Relaxed structures: Zr2CSe

In Zr2CSe, one Zr atom in 14 was replaced by Hf, W or Pb. All runs used one cell of 28 atoms, in which the atoms and the lattice relaxed.

Hf substituting for Zr in Zr2CSe (R-3m), 1 in 14, relaxed in PBEsol (GPAW):
{"group": "R3", "cell": {"a": 9.126, "c": 18.743}, "sites": [["C", "3a", 0, 0, 0.6427], ["C", "9b", 0.0478, 0.2381, 0.3095], ["C", "9b", 0.1441, 0.7138, 0.6424], ["Hf", "3a", 0, 0, 0.9143], ["Se", "3a", 0, 0, 0.1429], ["Se", "9b", 0.047, 0.2361, 0.81], ["Se", "9b", 0.1428, 0.7143, 0.1428], ["Zr", "3a", 0, 0, 0.3723], ["Zr", "9b", 0.0475, 0.2382, 0.58], ["Zr", "9b", 0.0476, 0.2385, 0.0391], ["Zr", "9b", 0.1424, 0.7139, 0.372], ["Zr", "9b", 0.1431, 0.7145, 0.9134]]}

W substituting for Zr in Zr2CSe (R-3m), 1 in 14, relaxed in PBEsol (GPAW):
{"group": "R3", "cell": {"a": 9.099, "c": 18.658}, "sites": [["C", "3a", 0, 0, 0.0697], ["C", "9b", 0.0489, 0.2387, 0.7373], ["C", "9b", 0.1471, 0.7122, 0.0705], ["Se", "3a", 0, 0, 0.5716], ["Se", "9b", 0.0433, 0.2249, 0.2399], ["Se", "9b", 0.1432, 0.7149, 0.571], ["W", "3a", 0, 0, 0.3559], ["Zr", "3a", 0, 0, 0.8], ["Zr", "9b", 0.0466, 0.2394, 0.0073], ["Zr", "9b", 0.0468, 0.2394, 0.4679], ["Zr", "9b", 0.137, 0.7087, 0.7998], ["Zr", "9b", 0.1432, 0.7157, 0.3406]]}

Pb substituting for Zr in Zr2CSe (R-3m), 1 in 14, relaxed in PBEsol (GPAW):
{"group": "R3", "cell": {"a": 9.175, "c": 19.001}, "sites": [["C", "3a", 0, 0, 0.0726], ["C", "9b", 0.044, 0.2379, 0.738], ["C", "9b", 0.1347, 0.7186, 0.0748], ["Pb", "3a", 0, 0, 0.3373], ["Se", "3a", 0, 0, 0.5715], ["Se", "9b", 0.0532, 0.2543, 0.2323], ["Se", "9b", 0.1424, 0.7138, 0.572], ["Zr", "3a", 0, 0, 0.8017], ["Zr", "9b", 0.0465, 0.2336, 0.0094], ["Zr", "9b", 0.0483, 0.2363, 0.4661], ["Zr", "9b", 0.1413, 0.7069, 0.3429], ["Zr", "9b", 0.1516, 0.7205, 0.8035]]}
